Relaxed structures: SiC

A uniaxial stress strained SiC along [110]. Positive strain is tensile. The atoms and the rest of the lattice relaxed, so that the only stress is the imposed one.

SiC (F-43m), +3% uniaxial strain along [110], relaxed in PBEsol (VASP):
{"group": "Imm2", "cell": {"a": 3.088, "b": 3.175, "c": 4.309}, "sites": [["C", "2b", 0, 0.5, 0.2487], ["Si", "2a", 0, 0, 0.0013]]}

SiC (F-43m), +3% uniaxial strain along [110], other dimensions held, relaxed in PBEsol (VASP):
{"group": "Imm2", "cell": {"a": 3.082, "b": 3.175, "c": 4.359}, "sites": [["C", "2b", 0, 0.5, 0.2487], ["Si", "2a", 0, 0, 0.0013]]}
